V2W3C2N3 (P-6m2)

This crystal was derived from Nb2W3C2N3 (P-6m2; itself made from WN by substitution) by replacing Nb by V.

We optimised the atoms and lattice with plane-wave r2SCAN in our DFT code, keeping the symmetry. For comparison we relaxed it with the hybrid HSE06 (our DFT code).

Computing times, on virtual CPUs of a shared AMD EPYC server
Method | k-points | One run
r2SCAN (our DFT code) | 13×13×2 | 57 s on 1 CPU
SCAN (VASP) | 13×13×2 | not given
OFR2 (VASP) | 13×13×2 | not given
HSE06 (our DFT code) | 12×12×2 | 42 s on 4 CPUs
PBEsol+DMFT (w2dynamics) | 18×18×4 | not given
One run is the wall time to compute the 10-atom cell from scratch, at fixed geometry with those k-points, plus any analysis of its bands, orbitals and charges, which differs between methods. DMFT's k-points and times are for primitive cells, which can have fewer atoms, and one run covers its bands and all the iterations of its loop.

The formation energy's elemental references include diamond-cubic C. The resistivity is only the part that phonons cause in a perfect, ordered crystal, by the Boltzmann equation with harmonic phonons and no thermal expansion. In tests, half of 74 compounds measured 1.1 to 2 times r2SCAN's value, or 1.2 to 2.1 times PBEsol's, in part from their defects. A quarter measured more, carbides often several times as much, and a few about a third less than was computed. Spin-orbit coupling is left out, and can matter with W: in tests with Ta, W, Re, Ir and Pt, leaving it out put the resistivity 4 to 36% low. The mean over directions is the inverse of the mean conductivity, and is near a polycrystal's value. HSE06 tends to make a metal's bands too wide and its moments too large, so a GGA is often nearer to measurement.

Property | r2SCAN | HSE06
Formation energy (eV/atom) | −0.539 | −0.477
Volume per atom (Å³) | 9.72 | 9.55
Resistivity from phonons at 300 K (mean over directions), in μΩ cm | 67.1 | n/a

It has no band gap in r2SCAN, and the states at the Fermi level are mainly W d and V d. It has none in HSE06 either. Local-orbital LDA in the program SIESTA disagrees on the formation energy, giving −0.875 eV/atom. LDA in the program VASP disagrees on the formation energy, giving −0.711 eV/atom. Dynamical mean-field theory (PBEsol+DMFT in w2dynamics; U = 5.8 eV and J = 0.64 eV on V d; a static U of 6 eV on N p) describes the paramagnet at 600 K. Such results depend on U and J, and some true Mott insulators stay metals. The paramagnet is a Fermi liquid. It has a mass enhancement of 1.1 and no large unscreened d moment.

At 0 K, r2SCAN finds no imaginary vibration in a supercell of 500 atoms.

The crystal is hexagonal (P-6m2). Its primitive cell in extended XYZ format, in Å:
10
Lattice="2.8499 0 0 -1.425 2.4681 0 0 0 13.8234" pbc="T T T"
C 1.425 0.823 9.597
C 1.425 0.823 4.226
N 1.425 0.823 12.431
N 1.425 0.823 1.392
N 1.425 0.823 6.912
V 0 0 5.606
V 0 0 8.217
W 0 0 10.948
W 0 0 0
W 0 0 2.876